Relaxed structures: MgCrF6

In MgCrF6, every F atom was replaced by H, Cl or Br. Each began in the structure of MgCrF6, and the atoms and the lattice relaxed within its symmetry.

MgCrH6 (R-3), spin-polarized, unstable to distortion according to a learned potential, relaxed in PBEsol (doubtful):
{"group": "R-3", "cell": {"a": 4.871, "c": 7.202}, "sites": [["Cr", "3b", 0, 0, 0.5], ["H", "18f", 0.0349, 0.6201, 0.9061], ["Mg", "3a", 0, 0, 0]]}

MgCrCl6 (R-3), spin-polarized, relaxed in r2SCAN:
{"group": "R-3", "cell": {"a": 6.049, "c": 16.243}, "sites": [["Cl", "18f", 0.0035, 0.3174, 0.4193], ["Cr", "3b", 0, 0, 0.5], ["Mg", "3a", 0, 0, 0]]}

MgCrCl6 (R-3), spin-polarized, relaxed in HSE06:
{"group": "R-3", "cell": {"a": 6.117, "c": 16.295}, "sites": [["Cl", "18f", 0.0065, 0.3105, 0.58], ["Cr", "3b", 0, 0, 0.5], ["Mg", "3a", 0, 0, 0]]}

MgCrBr6 (R-3), spin-polarized, relaxed in r2SCAN:
{"group": "R-3", "cell": {"a": 6.47, "c": 17.26}, "sites": [["Br", "18f", 0.0088, 0.3242, 0.4188], ["Cr", "3b", 0, 0, 0.5], ["Mg", "3a", 0, 0, 0]]}

MgCrBr6 (R-3), spin-polarized, relaxed in HSE06:
{"group": "R-3", "cell": {"a": 6.511, "c": 17.147}, "sites": [["Br", "18f", 0.0093, 0.6853, 0.4186], ["Cr", "3b", 0, 0, 0.5], ["Mg", "3a", 0, 0, 0]]}
